Relaxed structures: Pt3Pb

One point defect at a time was put into Pt3Pb: Pt vacancy; O interstitial. The perfect cell has 32 atoms. Its lattice was held, and the atoms relaxed.

A neutral Pt vacancy in Pt3Pb (Pm-3m), 32-atom cell, relaxed in PBEsol (VASP):
{"group": "P4/mmm", "cell": {"a": 8.135, "c": 8.135}, "sites": [["Pb", "4j", 0.2363, 0.2363, 0], ["Pb", "4k", 0.2527, 0.2527, 0.5], ["Pt", "1b", 0, 0, 0.5], ["Pt", "1c", 0.5, 0.5, 0], ["Pt", "1d", 0.5, 0.5, 0.5], ["Pt", "2e", 0, 0.5, 0.5], ["Pt", "2f", 0, 0.5, 0], ["Pt", "8s", 0, 0.2503, 0.2528], ["Pt", "8t", 0.2508, 0.5, 0.2437]]}

A neutral O interstitial in Pt3Pb (Pm-3m), 32-atom cell, relaxed in PBEsol (VASP):
{"group": "R3m", "cell": {"a": 11.504, "c": 14.09}, "sites": [["O", "3a", 0, 0, 0.1385], ["Pb", "3a", 0, 0, 0.4978], ["Pb", "3a", 0, 0, 0.985], ["Pb", "9b", 0.1672, 0.3344, 0.8328], ["Pb", "9b", 0.1691, 0.3383, 0.337], ["Pt", "9b", 0.0836, 0.1672, 0.6674], ["Pt", "9b", 0.0992, 0.1985, 0.1746], ["Pt", "9b", 0.1688, 0.0844, 0.8315], ["Pt", "9b", 0.1699, 0.0849, 0.3322], ["Pt", "18c", 0.0004, 0.2484, 0.0008], ["Pt", "18c", 0.0051, 0.2475, 0.4998]]}
